Relaxed structures: GeBiSbTe4

Biaxial strain was applied to GeBiSbTe4 in the (0001) plane. Positive strain is tensile. The atoms and the rest of the lattice relaxed, so that the only stress is the imposed one.

GeBiSbTe4 (R3m), unstable to distortion according to a learned potential, relaxed in PBEsol (VASP):
{"group": "R3m", "cell": {"a": 4.269, "c": 39.6}, "sites": [["Bi", "3a", 0, 0, 0.8586], ["Ge", "3a", 0, 0, 0.0001], ["Sb", "3a", 0, 0, 0.1375], ["Te", "3a", 0, 0, 0.2959], ["Te", "3a", 0, 0, 0.4265], ["Te", "3a", 0, 0, 0.571], ["Te", "3a", 0, 0, 0.7104]]}

GeBiSbTe4 (R3m), -2% biaxial strain in the (0001) plane, relaxed in PBEsol (VASP):
{"group": "R3m", "cell": {"a": 4.184, "c": 40.545}, "sites": [["Bi", "3a", 0, 0, 0.141], ["Ge", "3a", 0, 0, 0.9997], ["Sb", "3a", 0, 0, 0.8624], ["Te", "3a", 0, 0, 0.2905], ["Te", "3a", 0, 0, 0.4282], ["Te", "3a", 0, 0, 0.5736], ["Te", "3a", 0, 0, 0.7044]]}

GeBiSbTe4 (R3m), -1% biaxial strain in the (0001) plane, relaxed in PBEsol (VASP):
{"group": "R3m", "cell": {"a": 4.227, "c": 40.057}, "sites": [["Bi", "3a", 0, 0, 0.1412], ["Ge", "3a", 0, 0, 0.9998], ["Sb", "3a", 0, 0, 0.8625], ["Te", "3a", 0, 0, 0.29], ["Te", "3a", 0, 0, 0.4287], ["Te", "3a", 0, 0, 0.5736], ["Te", "3a", 0, 0, 0.7042]]}

GeBiSbTe4 (R3m), +1% biaxial strain in the (0001) plane, relaxed in PBEsol (VASP):
{"group": "R3m", "cell": {"a": 4.312, "c": 39.186}, "sites": [["Bi", "3a", 0, 0, 0.1413], ["Ge", "3a", 0, 0, 0], ["Sb", "3a", 0, 0, 0.8625], ["Te", "3a", 0, 0, 0.2896], ["Te", "3a", 0, 0, 0.429], ["Te", "3a", 0, 0, 0.5734], ["Te", "3a", 0, 0, 0.7042]]}

GeBiSbTe4 (R3m), +2% biaxial strain in the (0001) plane, relaxed in PBEsol (VASP):
{"group": "R3m", "cell": {"a": 4.355, "c": 38.693}, "sites": [["Bi", "3a", 0, 0, 0.1413], ["Ge", "3a", 0, 0, 0], ["Sb", "3a", 0, 0, 0.8624], ["Te", "3a", 0, 0, 0.2898], ["Te", "3a", 0, 0, 0.4289], ["Te", "3a", 0, 0, 0.5733], ["Te", "3a", 0, 0, 0.7044]]}

GeBiSbTe4 (R3m), +2% biaxial strain in the (0001) plane, other dimensions held, relaxed in PBEsol (VASP):
{"group": "R3m", "cell": {"a": 4.355, "c": 39.602}, "sites": [["Bi", "3a", 0, 0, 0.1415], ["Ge", "3a", 0, 0, 0], ["Sb", "3a", 0, 0, 0.863], ["Te", "3a", 0, 0, 0.2886], ["Te", "3a", 0, 0, 0.43], ["Te", "3a", 0, 0, 0.5734], ["Te", "3a", 0, 0, 0.7034]]}
